Relaxed structures: TaN

Biaxial strain was applied to TaN in the (0001) plane. Positive strain is tensile. The atoms and the rest of the lattice relaxed, so that the only stress is the imposed one.

TaN (P-62m), relaxed in TM (VASP):
{"group": "P-62m", "cell": {"a": 5.197, "c": 2.914}, "sites": [["N", "3f", 0, 0.3936, 0], ["Ta", "1a", 0, 0, 0], ["Ta", "2d", "1/3", "2/3", 0.5]]}

TaN (P-62m), relaxed in r2SCAN+D3(BJ)+SOC (our DFT code):
{"group": "P-62m", "cell": {"a": 5.182, "c": 2.9}, "sites": [["N", "3f", 0, 0.3926, 0], ["Ta", "1a", 0, 0, 0], ["Ta", "2d", "1/3", "2/3", 0.5]]}

TaN (P-62m), relaxed in HISS+SOC (our DFT code):
{"group": "P-62m", "cell": {"a": 5.164, "c": 2.893}, "sites": [["N", "3f", 0, 0.3934, 0], ["Ta", "1a", 0, 0, 0], ["Ta", "2d", "1/3", "2/3", 0.5]]}

TaN (P-62m), -1.6% biaxial strain in the (0001) plane, relaxed in r2SCAN (our DFT code):
{"group": "P-62m", "cell": {"a": 5.118, "c": 2.932}, "sites": [["N", "3f", 0, 0.3944, 0], ["Ta", "1a", 0, 0, 0], ["Ta", "2d", "1/3", "2/3", 0.5]]}

TaN (P-62m), -1.6% biaxial strain in the (0001) plane, relaxed in PBEsol (our DFT code):
{"group": "P-62m", "cell": {"a": 5.096, "c": 2.92}, "sites": [["N", "3f", 0, 0.3956, 0], ["Ta", "1a", 0, 0, 0], ["Ta", "2d", "1/3", "2/3", 0.5]]}

TaN (P-62m), -1.6% biaxial strain in the (0001) plane, relaxed in TM (VASP):
{"group": "P-62m", "cell": {"a": 5.114, "c": 2.939}, "sites": [["N", "3f", 0, 0.3959, 0], ["Ta", "1a", 0, 0, 0], ["Ta", "2d", "1/3", "2/3", 0.5]]}

TaN (P-62m), -1.6% biaxial strain in the (0001) plane, relaxed in r2SCAN+D3(BJ)+SOC (our DFT code):
{"group": "P-62m", "cell": {"a": 5.099, "c": 2.923}, "sites": [["N", "3f", 0, 0.3948, 0], ["Ta", "1a", 0, 0, 0], ["Ta", "2d", "1/3", "2/3", 0.5]]}

TaN (P-62m), -1.6% biaxial strain in the (0001) plane, relaxed in HSE06 (our DFT code):
{"group": "P-62m", "cell": {"a": 5.102, "c": 2.923}, "sites": [["N", "3f", 0, 0.3952, 0], ["Ta", "1a", 0, 0, 0], ["Ta", "2d", "1/3", "2/3", 0.5]]}

TaN (P-62m), -1.6% biaxial strain in the (0001) plane, relaxed in HISS+SOC (our DFT code):
{"group": "P-62m", "cell": {"a": 5.082, "c": 2.917}, "sites": [["N", "3f", 0, 0.3954, 0], ["Ta", "1a", 0, 0, 0], ["Ta", "2d", "1/3", "2/3", 0.5]]}

TaN (P-62m), -0.8% biaxial strain in the (0001) plane, relaxed in r2SCAN (our DFT code):
{"group": "P-62m", "cell": {"a": 5.159, "c": 2.92}, "sites": [["N", "3f", 0, 0.3933, 0], ["Ta", "1a", 0, 0, 0], ["Ta", "2d", "1/3", "2/3", 0.5]]}

TaN (P-62m), -0.8% biaxial strain in the (0001) plane, relaxed in PBEsol (our DFT code):
{"group": "P-62m", "cell": {"a": 5.137, "c": 2.907}, "sites": [["N", "3f", 0, 0.3945, 0], ["Ta", "1a", 0, 0, 0], ["Ta", "2d", "1/3", "2/3", 0.5]]}

TaN (P-62m), -0.8% biaxial strain in the (0001) plane, relaxed in TM (VASP):
{"group": "P-62m", "cell": {"a": 5.155, "c": 2.926}, "sites": [["N", "3f", 0, 0.3947, 0], ["Ta", "1a", 0, 0, 0], ["Ta", "2d", "1/3", "2/3", 0.5]]}

TaN (P-62m), -0.8% biaxial strain in the (0001) plane, relaxed in r2SCAN+D3(BJ)+SOC (our DFT code):
{"group": "P-62m", "cell": {"a": 5.141, "c": 2.911}, "sites": [["N", "3f", 0, 0.3937, 0], ["Ta", "1a", 0, 0, 0], ["Ta", "2d", "1/3", "2/3", 0.5]]}

TaN (P-62m), -0.8% biaxial strain in the (0001) plane, relaxed in HSE06 (our DFT code):
{"group": "P-62m", "cell": {"a": 5.144, "c": 2.911}, "sites": [["N", "3f", 0, 0.3941, 0], ["Ta", "1a", 0, 0, 0], ["Ta", "2d", "1/3", "2/3", 0.5]]}

TaN (P-62m), -0.8% biaxial strain in the (0001) plane, relaxed in HISS+SOC (our DFT code):
{"group": "P-62m", "cell": {"a": 5.123, "c": 2.904}, "sites": [["N", "3f", 0, 0.3943, 0], ["Ta", "1a", 0, 0, 0], ["Ta", "2d", "1/3", "2/3", 0.5]]}

TaN (P-62m), +0.8% biaxial strain in the (0001) plane, relaxed in r2SCAN (our DFT code):
{"group": "P-62m", "cell": {"a": 5.243, "c": 2.899}, "sites": [["N", "3f", 0, 0.3913, 0], ["Ta", "1a", 0, 0, 0], ["Ta", "2d", "1/3", "2/3", 0.5]]}

TaN (P-62m), +0.8% biaxial strain in the (0001) plane, relaxed in PBEsol (our DFT code):
{"group": "P-62m", "cell": {"a": 5.22, "c": 2.886}, "sites": [["N", "3f", 0, 0.3924, 0], ["Ta", "1a", 0, 0, 0], ["Ta", "2d", "1/3", "2/3", 0.5]]}

TaN (P-62m), +0.8% biaxial strain in the (0001) plane, relaxed in TM (VASP):
{"group": "P-62m", "cell": {"a": 5.238, "c": 2.903}, "sites": [["N", "3f", 0, 0.3926, 0], ["Ta", "1a", 0, 0, 0], ["Ta", "2d", "1/3", "2/3", 0.5]]}

TaN (P-62m), +0.8% biaxial strain in the (0001) plane, relaxed in r2SCAN+D3(BJ)+SOC (our DFT code):
{"group": "P-62m", "cell": {"a": 5.224, "c": 2.89}, "sites": [["N", "3f", 0, 0.3917, 0], ["Ta", "1a", 0, 0, 0], ["Ta", "2d", "1/3", "2/3", 0.5]]}

TaN (P-62m), +0.8% biaxial strain in the (0001) plane, relaxed in HSE06 (our DFT code):
{"group": "P-62m", "cell": {"a": 5.227, "c": 2.891}, "sites": [["N", "3f", 0, 0.3922, 0], ["Ta", "1a", 0, 0, 0], ["Ta", "2d", "1/3", "2/3", 0.5]]}

TaN (P-62m), +0.8% biaxial strain in the (0001) plane, relaxed in HISS+SOC (our DFT code):
{"group": "P-62m", "cell": {"a": 5.206, "c": 2.883}, "sites": [["N", "3f", 0, 0.3925, 0], ["Ta", "1a", 0, 0, 0], ["Ta", "2d", "1/3", "2/3", 0.5]]}

TaN (P-62m), +1.6% biaxial strain in the (0001) plane, relaxed in r2SCAN (our DFT code):
{"group": "P-62m", "cell": {"a": 5.284, "c": 2.889}, "sites": [["N", "3f", 0, 0.3905, 0], ["Ta", "1a", 0, 0, 0], ["Ta", "2d", "1/3", "2/3", 0.5]]}

TaN (P-62m), +1.6% biaxial strain in the (0001) plane, relaxed in PBEsol (our DFT code):
{"group": "P-62m", "cell": {"a": 5.262, "c": 2.875}, "sites": [["N", "3f", 0, 0.3914, 0], ["Ta", "1a", 0, 0, 0], ["Ta", "2d", "1/3", "2/3", 0.5]]}

TaN (P-62m), +1.6% biaxial strain in the (0001) plane, relaxed in LDA (VASP):
{"group": "P-62m", "cell": {"a": 5.243, "c": 2.862}, "sites": [["N", "3f", 0, 0.3914, 0], ["Ta", "1a", 0, 0, 0], ["Ta", "2d", "1/3", "2/3", 0.5]]}

TaN (P-62m), +1.6% biaxial strain in the (0001) plane, relaxed in TM (VASP):
{"group": "P-62m", "cell": {"a": 5.28, "c": 2.893}, "sites": [["N", "3f", 0, 0.3917, 0], ["Ta", "1a", 0, 0, 0], ["Ta", "2d", "1/3", "2/3", 0.5]]}

TaN (P-62m), +1.6% biaxial strain in the (0001) plane, relaxed in r2SCAN+D3(BJ)+SOC (our DFT code):
{"group": "P-62m", "cell": {"a": 5.265, "c": 2.88}, "sites": [["N", "3f", 0, 0.3908, 0], ["Ta", "1a", 0, 0, 0], ["Ta", "2d", "1/3", "2/3", 0.5]]}

TaN (P-62m), +1.6% biaxial strain in the (0001) plane, relaxed in HSE06 (our DFT code):
{"group": "P-62m", "cell": {"a": 5.268, "c": 2.881}, "sites": [["N", "3f", 0, 0.3913, 0], ["Ta", "1a", 0, 0, 0], ["Ta", "2d", "1/3", "2/3", 0.5]]}

TaN (P-62m), +1.6% biaxial strain in the (0001) plane, relaxed in HISS+SOC (our DFT code):
{"group": "P-62m", "cell": {"a": 5.247, "c": 2.874}, "sites": [["N", "3f", 0, 0.3917, 0], ["Ta", "1a", 0, 0, 0], ["Ta", "2d", "1/3", "2/3", 0.5]]}

TaN (P-62m), +1.6% biaxial strain in the (0001) plane, relaxed in WC (SIESTA):
{"group": "P-62m", "cell": {"a": 5.279, "c": 2.88}, "sites": [["N", "3f", 0, 0.3908, 0], ["Ta", "1a", 0, 0, 0], ["Ta", "2d", "1/3", "2/3", 0.5]]}

TaN (P-62m), +1.6% biaxial strain in the (0001) plane, other dimensions held, relaxed in r2SCAN (our DFT code):
{"group": "P-62m", "cell": {"a": 5.284, "c": 2.909}, "sites": [["N", "3f", 0, 0.3904, 0], ["Ta", "1a", 0, 0, 0], ["Ta", "2d", "1/3", "2/3", 0.5]]}

TaN (P-62m), +1.6% biaxial strain in the (0001) plane, other dimensions held, relaxed in PBEsol (our DFT code):
{"group": "P-62m", "cell": {"a": 5.262, "c": 2.896}, "sites": [["N", "3f", 0, 0.3914, 0], ["Ta", "1a", 0, 0, 0], ["Ta", "2d", "1/3", "2/3", 0.5]]}

TaN (P-62m), +1.6% biaxial strain in the (0001) plane, other dimensions held, relaxed in TM (VASP):
{"group": "P-62m", "cell": {"a": 5.28, "c": 2.914}, "sites": [["N", "3f", 0, 0.3917, 0], ["Ta", "1a", 0, 0, 0], ["Ta", "2d", "1/3", "2/3", 0.5]]}

TaN (P-62m), +1.6% biaxial strain in the (0001) plane, other dimensions held, relaxed in r2SCAN+D3(BJ)+SOC (our DFT code):
{"group": "P-62m", "cell": {"a": 5.265, "c": 2.9}, "sites": [["N", "3f", 0, 0.3908, 0], ["Ta", "1a", 0, 0, 0], ["Ta", "2d", "1/3", "2/3", 0.5]]}

TaN (P-62m), +1.6% biaxial strain in the (0001) plane, other dimensions held, relaxed in HSE06 (our DFT code):
{"group": "P-62m", "cell": {"a": 5.268, "c": 2.9}, "sites": [["N", "3f", 0, 0.3913, 0], ["Ta", "1a", 0, 0, 0], ["Ta", "2d", "1/3", "2/3", 0.5]]}

TaN (P-62m), +1.6% biaxial strain in the (0001) plane, other dimensions held, relaxed in HISS+SOC (our DFT code):
{"group": "P-62m", "cell": {"a": 5.247, "c": 2.893}, "sites": [["N", "3f", 0, 0.3916, 0], ["Ta", "1a", 0, 0, 0], ["Ta", "2d", "1/3", "2/3", 0.5]]}
